Relaxed structures: Si6Ge5Sn

In Si6Ge5Sn, one Si atom in 24 (site 4 of 6) was replaced by B or Al. All runs used one cell of 48 atoms, in which the atoms and the lattice relaxed.

Si6Ge5Sn (Pm), relaxed in r2SCAN:
{"group": "Pm", "cell": {"a": 6.898, "b": 3.978, "c": 9.743, "beta": 90.07}, "sites": [["Ge", "1a", 0.3287, 0, 0.5847], ["Ge", "1a", 0.3315, 0, 0.8397], ["Ge", "1a", 0.6644, 0, 0.1732], ["Ge", "1b", 0.4965, 0.5, 0.4967], ["Ge", "1b", 0.8386, 0.5, 0.5654], ["Si", "1a", 0.0042, 0, 0.4885], ["Si", "1a", 0.0064, 0, 0.2457], ["Si", "1a", 0.6526, 0, 0.9269], ["Si", "1b", 0.1691, 0.5, 0.1679], ["Si", "1b", 0.1794, 0.5, 0.9264], ["Si", "1b", 0.4938, 0.5, 0.2514], ["Sn", "1b", 0.8347, 0.5, 0.8336]]}

Si6Ge5Sn (Pm), relaxed in PBEsol:
{"group": "Pm", "cell": {"a": 6.887, "b": 3.973, "c": 9.728, "beta": 90.06}, "sites": [["Ge", "1a", 0.3285, 0, 0.585], ["Ge", "1a", 0.3312, 0, 0.8399], ["Ge", "1a", 0.6646, 0, 0.1735], ["Ge", "1b", 0.4962, 0.5, 0.4968], ["Ge", "1b", 0.8388, 0.5, 0.5649], ["Si", "1a", 0.0046, 0, 0.4882], ["Si", "1a", 0.0066, 0, 0.2455], ["Si", "1a", 0.6528, 0, 0.927], ["Si", "1b", 0.1689, 0.5, 0.1681], ["Si", "1b", 0.1793, 0.5, 0.9266], ["Si", "1b", 0.4936, 0.5, 0.2512], ["Sn", "1b", 0.8349, 0.5, 0.8333]]}

Si6Ge5Sn (Pm), relaxed in HSE06:
{"group": "Pm", "cell": {"a": 6.901, "b": 3.98, "c": 9.746, "beta": 90.08}, "sites": [["Ge", "1a", 0.3285, 0, 0.5847], ["Ge", "1a", 0.3313, 0, 0.8399], ["Ge", "1a", 0.6646, 0, 0.173], ["Ge", "1b", 0.4964, 0.5, 0.4966], ["Ge", "1b", 0.8387, 0.5, 0.5655], ["Si", "1a", 0.0042, 0, 0.4883], ["Si", "1a", 0.0065, 0, 0.2457], ["Si", "1a", 0.6531, 0, 0.9266], ["Si", "1b", 0.169, 0.5, 0.1681], ["Si", "1b", 0.1791, 0.5, 0.9267], ["Si", "1b", 0.4937, 0.5, 0.2511], ["Sn", "1b", 0.8349, 0.5, 0.8337]]}

B substituting for Si (site 4 of 6) in Si6Ge5Sn (Pm), 1 in 24, relaxed in r2SCAN:
48
Lattice="-6.8521 7.8894 0.0087 -6.8521 -7.8894 0.0087 6.8398 0 9.6933" pbc="T T T"
B -5.689 -5.917 1.645
Si -5.705 -2.023 1.649
Si -5.703 1.972 1.643
Si -5.705 5.968 1.649
Ge -2.361 -3.979 1.708
Ge -9.213 0.034 1.716
Ge -2.221 0.023 1.689
Ge -2.221 3.922 1.689
Si -6.67 -4.159 2.315
Si 0.183 0.214 2.307
Si -3.719 -5.917 2.364
Si -3.457 -1.942 2.439
Si -6.84 -0.015 2.386
Si -3.46 1.972 2.427
Si -6.84 3.96 2.386
Si -3.457 5.887 2.439
Si -6.808 -3.973 4.683
Si -6.834 0.002 4.741
Si 0.044 0.028 4.674
Si -6.834 3.943 4.741
Ge -3.481 -5.917 4.763
Ge -3.466 -1.957 4.829
Ge -3.454 1.972 4.816
Ge -3.466 5.902 4.829
Ge -1.102 -1.946 5.45
Ge -7.954 -1.999 5.458
Ge -7.983 1.972 5.486
Ge -1.103 1.972 5.486
Ge -4.607 -3.951 5.673
Ge -4.621 0.02 5.711
Ge 2.245 0.006 5.664
Ge -4.621 3.925 5.711
Sn -1.08 -5.917 8.098
Sn -1.132 -1.963 8.059
Ge 2.263 -0.002 8.132
Sn -1.151 1.972 8.088
Ge 2.263 3.947 8.132
Sn -1.132 5.908 8.059
Ge 2.22 -3.999 8.19
Ge -4.632 0.055 8.199
Si -2.384 -3.952 9.001
Si -5.623 -1.968 9.009
Si 1.229 -1.977 9.001
Si -2.413 -0.009 9.02
Si 4.468 0.007 8.993
Si 1.221 1.972 8.993
Si -2.413 3.954 9.02
Si 1.205 -5.917 9.271

B substituting for Si (site 4 of 6) in Si6Ge5Sn (Pm), 1 in 24, relaxed in PBEsol:
48
Lattice="-6.8397 7.8731 0.0093 -6.8397 -7.8731 0.0093 6.8266 0 9.6776" pbc="T T T"
B -5.681 -5.905 1.645
Si -5.695 1.968 1.643
Ge -9.047 -3.959 1.7
Ge -2.36 -3.973 1.712
Si -5.699 -2.022 1.651
Ge -9.199 0.037 1.722
Ge -2.207 0.023 1.69
Si -5.699 5.959 1.651
Si -6.649 -4.16 2.308
Si 0.191 0.223 2.298
Si -3.725 -5.905 2.356
Si -3.453 -1.935 2.434
Si -6.829 -0.017 2.38
Si -3.454 1.968 2.419
Si -6.829 3.953 2.38
Si -3.453 5.871 2.434
Si -6.793 -3.965 4.669
Si -6.819 0.002 4.73
Si 0.046 0.028 4.66
Si -6.819 3.934 4.73
Ge -3.478 -5.905 4.751
Ge -3.464 -1.952 4.823
Ge -3.449 1.968 4.806
Ge -3.464 5.889 4.823
Ge -7.939 -1.996 5.443
Ge -1.1 -1.941 5.434
Ge -7.97 1.968 5.473
Ge -1.1 1.968 5.477
Ge -4.602 -3.944 5.668
Ge -4.615 0.022 5.708
Ge 2.238 0.007 5.658
Ge -4.615 3.914 5.708
Sn -1.127 -1.958 8.041
Sn -1.127 5.895 8.041
Sn -1.072 -5.905 8.081
Ge 2.257 -0.003 8.121
Sn -1.151 1.968 8.076
Ge 2.257 3.939 8.121
Ge 2.21 -3.997 8.181
Ge -4.63 0.06 8.19
Si -2.378 -3.944 8.989
Si -5.613 -1.962 9
Si 1.226 -1.974 8.991
Si -2.41 -0.012 9.01
Si 4.462 0.007 8.979
Si 1.217 1.968 8.982
Si -2.41 3.948 9.01
Si 1.2 -5.905 9.269

B substituting for Si (site 4 of 6) in Si6Ge5Sn (Pm), 1 in 24, relaxed in HSE06:
48
Lattice="-6.8617 7.8736 0.0089 -6.8617 -7.8736 0.0089 6.8491 0 9.7055" pbc="T T T"
B -5.695 -5.905 1.647
Si -5.71 1.968 1.647
Ge -9.08 -3.96 1.699
Ge -2.36 -3.972 1.71
Si -5.712 -2.019 1.654
Ge -9.222 0.035 1.719
Ge -2.218 0.023 1.69
Si -5.712 5.956 1.654
Si -6.677 -4.153 2.319
Si 0.185 0.216 2.31
Si -3.729 -5.905 2.365
Si -3.465 -1.937 2.44
Si -6.849 -0.016 2.391
Si -3.467 1.968 2.429
Si -6.849 3.952 2.391
Si -3.465 5.874 2.44
Si -6.816 -3.965 4.685
Si -6.843 0.002 4.745
Si 0.046 0.028 4.677
Si -6.843 3.935 4.745
Ge -3.486 -5.905 4.765
Ge -3.471 -1.953 4.832
Ge -3.459 1.968 4.819
Ge -3.471 5.89 4.832
Ge -7.968 -1.996 5.466
Ge -1.106 -1.941 5.457
Ge -7.997 1.968 5.495
Ge -1.108 1.968 5.494
Ge -4.618 -3.943 5.681
Ge -4.631 0.02 5.719
Ge 2.244 0.007 5.672
Ge -4.631 3.917 5.719
Sn -1.073 -5.905 8.106
Sn -1.126 -1.96 8.066
Ge 2.268 -0.003 8.142
Sn -1.146 1.968 8.095
Ge 2.268 3.939 8.142
Sn -1.126 5.897 8.066
Ge 2.225 -3.993 8.199
Ge -4.637 0.056 8.208
Si -2.391 -3.944 9.015
Si -5.637 -1.964 9.027
Si 1.225 -1.973 9.018
Si -2.42 -0.01 9.034
Si 4.47 0.007 9.006
Si 1.217 1.968 9.011
Si -2.42 3.946 9.034
Si 1.201 -5.905 9.289

Al substituting for Si (site 4 of 6) in Si6Ge5Sn (Pm), 1 in 24, relaxed in r2SCAN:
48
Lattice="-6.9064 7.9629 0.0108 -6.9064 -7.9629 0.0108 6.8912 0 9.767" pbc="T T T"
Al -5.763 -5.972 1.666
Ge -2.295 -3.991 1.701
Si -5.758 -1.987 1.663
Ge -9.201 0.01 1.712
Ge -2.343 -0.024 1.717
Si -5.74 1.991 1.656
Ge -2.343 4.005 1.717
Si -5.758 5.969 1.663
Si -6.907 -3.931 2.427
Si -0.001 -0.051 2.416
Si -6.848 0.002 2.409
Si -6.848 3.979 2.409
Si -3.453 -5.972 2.469
Si -3.515 -2.017 2.453
Si -3.499 1.991 2.465
Si -3.515 5.998 2.453
Si -6.902 -3.955 4.784
Ge -3.479 -2.008 4.845
Si -6.881 0.002 4.783
Si 0.004 -0.026 4.773
Si -6.881 3.979 4.783
Ge -3.479 5.989 4.845
Ge -3.463 -5.972 4.853
Ge -3.485 1.991 4.859
Ge -1.116 1.991 5.517
Ge -8.033 -1.976 5.565
Ge -1.127 -2.005 5.555
Ge -8.022 1.991 5.557
Ge -4.65 -3.989 5.713
Ge -4.632 -0.018 5.703
Ge 2.256 0.008 5.703
Ge -4.632 4 5.703
Sn -1.152 1.991 8.135
Sn -1.131 -5.972 8.153
Ge 2.278 -3.98 8.169
Sn -1.155 -2.003 8.165
Ge -4.628 -0.002 8.18
Ge 2.274 -0.002 8.196
Ge 2.274 3.983 8.196
Sn -1.155 5.984 8.165
Si -5.648 1.991 9.028
Si -2.421 -3.993 9.093
Si -5.675 -1.985 9.079
Si 1.232 -1.997 9.068
Si -2.417 0.001 9.075
Si 4.486 0.011 9.082
Si 1.227 1.991 9.062
Si -2.417 3.98 9.075

Al substituting for Si (site 4 of 6) in Si6Ge5Sn (Pm), 1 in 24, relaxed in PBEsol:
48
Lattice="-6.8968 7.9477 0.0116 -6.8968 -7.9477 0.0116 6.8805 0 9.7516" pbc="T T T"
Al -5.758 -5.961 1.671
Ge -2.288 -3.985 1.701
Si -5.751 -1.984 1.662
Ge -9.185 0.011 1.712
Ge -2.342 -0.024 1.719
Si -5.733 1.987 1.655
Ge -2.342 3.998 1.719
Si -5.751 5.958 1.662
Si -6.9 -3.921 2.421
Si -3.513 -2.016 2.447
Si -0.003 -0.053 2.41
Si -6.836 0.002 2.404
Si -6.836 3.971 2.404
Si -3.513 5.99 2.447
Si -3.45 -5.961 2.463
Si -3.497 1.987 2.462
Ge -3.459 -5.961 4.846
Si -6.892 -3.946 4.774
Ge -3.475 -2.006 4.837
Si -6.87 0.002 4.774
Si 0.005 -0.028 4.762
Si -6.87 3.972 4.774
Ge -3.475 5.98 4.837
Ge -3.483 1.987 4.854
Ge -1.125 -2.003 5.546
Ge -8.01 1.987 5.549
Ge -1.113 1.987 5.503
Ge -8.022 -1.971 5.558
Ge -4.647 -3.983 5.706
Ge -4.627 -0.02 5.696
Ge 2.25 0.009 5.695
Ge -4.627 3.994 5.696
Sn -1.124 -5.961 8.141
Sn -1.149 1.987 8.118
Ge 2.272 -3.971 8.156
Sn -1.152 -2 8.153
Ge -4.625 -0.002 8.168
Ge 2.267 -0.001 8.183
Ge 2.267 3.975 8.183
Sn -1.152 5.974 8.153
Si -5.638 1.987 9.022
Si -2.419 -3.988 9.082
Si -5.667 -1.981 9.069
Si 1.23 -1.993 9.058
Si -2.415 0.002 9.062
Si 4.478 0.014 9.07
Si 1.223 1.987 9.051
Si -2.415 3.972 9.062

Al substituting for Si (site 4 of 6) in Si6Ge5Sn (Pm), 1 in 24, relaxed in HSE06:
48
Lattice="-6.9171 7.9644 0.0178 -6.9171 -7.9644 0.0178 6.8919 0 9.7559" pbc="T T T"
Al -5.778 -5.973 1.675
Ge -2.297 -3.991 1.702
Si -5.769 -1.987 1.67
Ge -9.214 0.009 1.72
Ge -2.347 -0.025 1.719
Si -5.751 1.991 1.664
Ge -2.347 4.007 1.719
Si -5.769 5.97 1.67
Si -6.92 -3.93 2.432
Si -0.003 -0.053 2.415
Si -6.858 0.002 2.415
Si -6.858 3.98 2.415
Si -3.457 -5.973 2.463
Si -3.524 -2.018 2.452
Si -3.507 1.991 2.464
Si -3.524 6 2.452
Si -6.919 -3.955 4.788
Ge -3.49 -2.009 4.846
Si -6.898 0.001 4.788
Si -0.002 -0.027 4.77
Si -6.898 3.981 4.788
Ge -3.49 5.991 4.846
Ge -3.479 -5.973 4.855
Ge -3.496 1.991 4.861
Ge -1.123 1.991 5.516
Ge -8.052 -1.976 5.572
Ge -1.135 -2.006 5.555
Ge -8.04 1.991 5.561
Ge -4.667 -3.989 5.716
Ge -4.646 -0.018 5.705
Ge 2.25 0.007 5.698
Ge -4.646 4 5.705
Sn -1.161 1.991 8.134
Sn -1.141 -5.973 8.156
Ge 2.274 -3.979 8.167
Sn -1.162 -2.003 8.164
Ge -4.643 -0.003 8.185
Ge 2.269 -0.002 8.194
Ge 2.269 3.984 8.194
Sn -1.162 5.985 8.164
Si -5.665 1.991 9.028
Si -2.431 -3.993 9.088
Si -5.696 -1.985 9.083
Si 1.221 -1.997 9.065
Si -2.425 0.001 9.069
Si 4.486 0.01 9.07
Si 1.217 1.991 9.059
Si -2.425 3.982 9.069
